Crystal record: Ir3Cu5 (Cmm2)

This crystal was built from Ir3Co5 (Cmm2; itself made from Co by substitution) by replacing Co by Cu.

The geometry is from PBEsol (GPAW, 650 eV cutoff) under symmetry constraints. Values from the machine-learned potential PET-OMat-S follow a separate relaxation.

Computing times, on virtual CPUs of a shared server
Method | k-points | One run
PBEsol (GPAW) | 9×9×7 | 2.9 min on 8 CPUs
r2SCAN+rVV10 (VASP) | 9×9×7 | not given
PET-OMat-S | n/a | under 1 s on 1 CPU
One run is the wall time to compute the 8-atom cell from scratch, at fixed geometry with those k-points, plus any analysis of its bands, orbitals and charges, which differs between methods.

The density of states is a broadened average over interpolated bands, and can be 20% or more from the value at the Fermi level itself.

Property | PBEsol | PET-OMat-S
Formation energy (eV/atom) | 0.109 | 0.100
Volume per atom (Å³) | 12.65 | 13.11
Bulk modulus (GPa) | n/a | 198
Density of states at E_F (states/eV per atom) | 0.70 | n/a

It has no band gap in PBEsol, and the states at the Fermi level are mainly Ir d and Cu d.

At 0 K, PET-OMat-S finds no imaginary vibration in a supercell of 64 atoms. In PBEsol it is unstable against its elements.

The crystal is orthorhombic (Cmm2). Its primitive cell in extended XYZ format, in Å:
8
Lattice="2.6113 -3.7574 0 2.6113 3.7574 0 0 0 5.1582" pbc="T T T"
Cu 2.611 0 3.797
Cu 1.306 1.879 2.545
Cu 1.306 -1.879 2.545
Cu 0 0 1.404
Cu 2.611 0 1.269
Ir 1.306 1.879 5.129
Ir 1.306 -1.879 5.129
Ir 0 0 3.973